Relaxed structures: AlN

One point defect at a time was put into strained AlN: Al vacancy; N interstitial; O interstitial. The perfect cell has 32 atoms. Its lattice was held, and the atoms relaxed.

AlN (I4/mmm), under -2% of biaxial strain in the (001) plane, relaxed in PBE (GPAW):
{"group": "I4/mmm", "cell": {"a": 2.82, "c": 4.153}, "sites": [["Al", "2b", 0, 0, 0.5], ["N", "2a", 0, 0, 0]]}

A neutral Al vacancy in AlN (I4/mmm), under -2% of biaxial strain in the (001) plane, 32-atom cell, spin-polarized, relaxed in PBE (GPAW):
{"group": "I4/mmm", "cell": {"a": 7.976, "c": 8.306}, "sites": [["Al", "2b", 0, 0, 0.5], ["Al", "4c", 0, 0.5, 0], ["Al", "8h", 0.2449, 0.2449, 0], ["Al", "16n", 0, 0.2446, 0.2424], ["N", "4d", 0, 0.5, 0.25], ["N", "4e", 0, 0, 0.2632], ["N", "8f", 0.25, 0.25, 0.25], ["N", "8i", 0, 0.2583, 0], ["N", "8j", 0, 0.2505, 0.5]]}

A neutral N interstitial in AlN (I4/mmm), under -2% of biaxial strain in the (001) plane, 32-atom cell, spin-polarized, relaxed in PBE (GPAW):
{"group": "C2/m", "cell": {"a": 8.306, "b": 11.279, "c": 7.004, "beta": 126.37}, "sites": [["Al", "2a", 0, 0, 0], ["Al", "2b", 0, 0.5, 0], ["Al", "4f", 0.25, 0.25, 0.5], ["Al", "4g", 0, 0.2508, 0], ["Al", "4i", 0.23, 0, 0.4982], ["Al", "8j", 0.1247, 0.1262, 0.7491], ["Al", "8j", 0.1345, 0.3709, 0.7689], ["N", "2c", 0, 0, 0.5], ["N", "4e", 0.25, 0.25, 0], ["N", "4h", 0, 0.2531, 0.5], ["N", "4i", 0.098, 0.5, 0.582], ["N", "4i", 0.2446, 0, 0.9829], ["N", "8j", 0.112, 0.129, 0.2433], ["N", "8j", 0.1238, 0.3753, 0.2505]]}

A neutral O interstitial in AlN (I4/mmm), under -2% of biaxial strain in the (001) plane, 32-atom cell, relaxed in PBE (GPAW):
33
Lattice="5.6396 0 -4.153 5.6396 0 4.153 0 -5.6396 -4.153" pbc="T T T"
Al 5.637 -2.82 -6.225
N 4.185 -4.183 -6.136
Al 4.228 -4.222 -4.158
N 5.646 -2.782 -4.154
Al 1.508 -4.156 -4.147
Al 7.043 -4.223 -4.15
Al 9.77 -4.177 -4.132
N 2.822 -2.816 -4.148
N 8.462 -2.824 -4.148
N 5.148 0 -3.739
N 7.079 -4.186 -2.156
N 1.404 -4.235 -2.095
N 4.247 -4.245 -2.059
Al 2.819 -2.824 -2.071
Al 5.637 -2.82 -2.072
Al 8.459 -2.815 -2.071
N 7.044 -1.404 -2.095
Al 8.46 0 -2.067
N 4.185 -1.456 -1.984
Al 5.608 0 -1.957
N 5.646 -2.858 -0.001
Al 1.508 -1.483 0.006
Al 9.77 -1.463 0.021
Al 4.228 -1.418 -0.005
Al 7.043 -1.417 0.003
N 2.885 0 0.03
N 5.63 0 -0.01
N 8.357 0 -0.015
Al 5.662 0 1.915
N 7.079 -1.453 1.997
N 4.247 -1.395 2.094
Al 8.457 0 2.075
O 6.206 0 3.666
